Relaxed structures: Ir3ZnGa2

In Ir3ZnGa2, every Ir atom was replaced by Cu, Pt or Au. Each began in the structure of Ir3ZnGa2, and the atoms and the lattice relaxed within its symmetry.

Ir3ZnGa2 (P4/mmm), relaxed in N12 (VASP):
{"group": "P4/mmm", "cell": {"a": 3.013, "c": 9.035}, "sites": [["Ga", "2h", 0.5, 0.5, 0.1711], ["Ir", "1a", 0, 0, 0], ["Ir", "2g", 0, 0, 0.3295], ["Zn", "1d", 0.5, 0.5, 0.5]]}

Ir3ZnGa2 (P4/mmm), relaxed in HSE12s (our DFT code):
{"group": "P4/mmm", "cell": {"a": 3.011, "c": 8.989}, "sites": [["Ga", "2h", 0.5, 0.5, 0.171], ["Ir", "1a", 0, 0, 0], ["Ir", "2g", 0, 0, 0.3281], ["Zn", "1d", 0.5, 0.5, 0.5]]}

Cu3ZnGa2 (P4/mmm), unstable to distortion according to a learned potential, relaxed in r2SCAN (our DFT code):
{"group": "P4/mmm", "cell": {"a": 3.053, "c": 8.38}, "sites": [["Cu", "1a", 0, 0, 0], ["Cu", "2g", 0, 0, 0.3364], ["Ga", "2h", 0.5, 0.5, 0.1698], ["Zn", "1d", 0.5, 0.5, 0.5]]}

Cu3ZnGa2 (P4/mmm), unstable to distortion according to a learned potential, relaxed in PBEsol (our DFT code):
{"group": "P4/mmm", "cell": {"a": 3.048, "c": 8.336}, "sites": [["Cu", "1a", 0, 0, 0], ["Cu", "2g", 0, 0, 0.337], ["Ga", "2h", 0.5, 0.5, 0.1701], ["Zn", "1d", 0.5, 0.5, 0.5]]}

Cu3ZnGa2 (P4/mmm), unstable to distortion according to a learned potential, relaxed in N12 (VASP):
{"group": "P4/mmm", "cell": {"a": 3.063, "c": 8.421}, "sites": [["Cu", "1a", 0, 0, 0], ["Cu", "2g", 0, 0, 0.3366], ["Ga", "2h", 0.5, 0.5, 0.1699], ["Zn", "1d", 0.5, 0.5, 0.5]]}

Cu3ZnGa2 (P4/mmm), unstable to distortion according to a learned potential, relaxed in HSE06 (our DFT code):
{"group": "P4/mmm", "cell": {"a": 3.036, "c": 8.76}, "sites": [["Cu", "1a", 0, 0, 0], ["Cu", "2g", 0, 0, 0.3367], ["Ga", "2h", 0.5, 0.5, 0.1716], ["Zn", "1d", 0.5, 0.5, 0.5]]}

Cu3ZnGa2 (P4/mmm), unstable to distortion according to a learned potential, relaxed in HSE12s (our DFT code):
{"group": "P4/mmm", "cell": {"a": 3.045, "c": 8.786}, "sites": [["Cu", "1a", 0, 0, 0], ["Cu", "2g", 0, 0, 0.3364], ["Ga", "2h", 0.5, 0.5, 0.1712], ["Zn", "1d", 0.5, 0.5, 0.5]]}

Pt3ZnGa2 (P4/mmm), relaxed in PBEsol (our DFT code):
{"group": "P4/mmm", "cell": {"a": 3.208, "c": 8.429}, "sites": [["Ga", "2h", 0.5, 0.5, 0.1715], ["Pt", "1a", 0, 0, 0], ["Pt", "2g", 0, 0, 0.3324], ["Zn", "1d", 0.5, 0.5, 0.5]]}

Pt3ZnGa2 (P4/mmm), relaxed in N12 (VASP):
{"group": "P4/mmm", "cell": {"a": 3.211, "c": 8.463}, "sites": [["Ga", "2h", 0.5, 0.5, 0.1713], ["Pt", "1a", 0, 0, 0], ["Pt", "2g", 0, 0, 0.3317], ["Zn", "1d", 0.5, 0.5, 0.5]]}

Pt3ZnGa2 (P4/mmm), relaxed in HSE06 (our DFT code):
{"group": "P4/mmm", "cell": {"a": 3.223, "c": 8.464}, "sites": [["Ga", "2h", 0.5, 0.5, 0.1711], ["Pt", "1a", 0, 0, 0], ["Pt", "2g", 0, 0, 0.33], ["Zn", "1d", 0.5, 0.5, 0.5]]}

Pt3ZnGa2 (P4/mmm), relaxed in HSE12s (our DFT code):
{"group": "P4/mmm", "cell": {"a": 3.218, "c": 8.459}, "sites": [["Ga", "2h", 0.5, 0.5, 0.171], ["Pt", "1a", 0, 0, 0], ["Pt", "2g", 0, 0, 0.3296], ["Zn", "1d", 0.5, 0.5, 0.5]]}

Au3ZnGa2 (P4/mmm), unstable to distortion according to a learned potential, relaxed in PBEsol (our DFT code):
{"group": "P4/mmm", "cell": {"a": 3.404, "c": 8.493}, "sites": [["Au", "1a", 0, 0, 0], ["Au", "2g", 0, 0, 0.3372], ["Ga", "2h", 0.5, 0.5, 0.1697], ["Zn", "1d", 0.5, 0.5, 0.5]]}

Au3ZnGa2 (P4/mmm), unstable to distortion according to a learned potential, relaxed in N12 (VASP) (doubtful: it relaxed to a cell whose proportions differ from the given one's by over 8%):
{"group": "P4/mmm", "cell": {"a": 3.308, "c": 9.05}, "sites": [["Au", "1a", 0, 0, 0], ["Au", "2g", 0, 0, 0.3393], ["Ga", "2h", 0.5, 0.5, 0.17], ["Zn", "1d", 0.5, 0.5, 0.5]]}

Au3ZnGa2 (P4/mmm), unstable to distortion according to a learned potential, relaxed in HSE06 (our DFT code):
{"group": "P4/mmm", "cell": {"a": 3.468, "c": 8.473}, "sites": [["Au", "1a", 0, 0, 0], ["Au", "2g", 0, 0, 0.3355], ["Ga", "2h", 0.5, 0.5, 0.168], ["Zn", "1d", 0.5, 0.5, 0.5]]}

Au3ZnGa2 (P4/mmm), unstable to distortion according to a learned potential, relaxed in HSE12s (our DFT code):
{"group": "P4/mmm", "cell": {"a": 3.47, "c": 8.479}, "sites": [["Au", "1a", 0, 0, 0], ["Au", "2g", 0, 0, 0.3354], ["Ga", "2h", 0.5, 0.5, 0.1676], ["Zn", "1d", 0.5, 0.5, 0.5]]}

Au3ZnGa2 (P4/mmm), held on the lattice of Ir3ZnGa2, relaxed in r2SCAN (our DFT code):
{"group": "P4/mmm", "cell": {"a": 3.015, "c": 9.036}, "sites": [["Au", "1a", 0, 0, 0], ["Au", "2g", 0, 0, 0.3378], ["Ga", "2h", 0.5, 0.5, 0.1703], ["Zn", "1d", 0.5, 0.5, 0.5]]}

Au3ZnGa2 (P4/mmm), held on the lattice of Ir3ZnGa2, relaxed in PBEsol (our DFT code):
{"group": "P4/mmm", "cell": {"a": 3.007, "c": 9.011}, "sites": [["Au", "1a", 0, 0, 0], ["Au", "2g", 0, 0, 0.338], ["Ga", "2h", 0.5, 0.5, 0.1703], ["Zn", "1d", 0.5, 0.5, 0.5]]}

Au3ZnGa2 (P4/mmm), held on the lattice of Ir3ZnGa2, relaxed in N12 (VASP):
{"group": "P4/mmm", "cell": {"a": 3.013, "c": 9.035}, "sites": [["Au", "1a", 0, 0, 0], ["Au", "2g", 0, 0, 0.3381], ["Ga", "2h", 0.5, 0.5, 0.1702], ["Zn", "1d", 0.5, 0.5, 0.5]]}

Au3ZnGa2 (P4/mmm), held on the lattice of Ir3ZnGa2, relaxed in HSE06 (our DFT code):
{"group": "P4/mmm", "cell": {"a": 3.019, "c": 9.004}, "sites": [["Au", "1a", 0, 0, 0], ["Au", "2g", 0, 0, 0.3373], ["Ga", "2h", 0.5, 0.5, 0.1709], ["Zn", "1d", 0.5, 0.5, 0.5]]}

Au3ZnGa2 (P4/mmm), held on the lattice of Ir3ZnGa2, relaxed in HSE12s (our DFT code):
{"group": "P4/mmm", "cell": {"a": 3.011, "c": 8.989}, "sites": [["Au", "1a", 0, 0, 0], ["Au", "2g", 0, 0, 0.3372], ["Ga", "2h", 0.5, 0.5, 0.1709], ["Zn", "1d", 0.5, 0.5, 0.5]]}
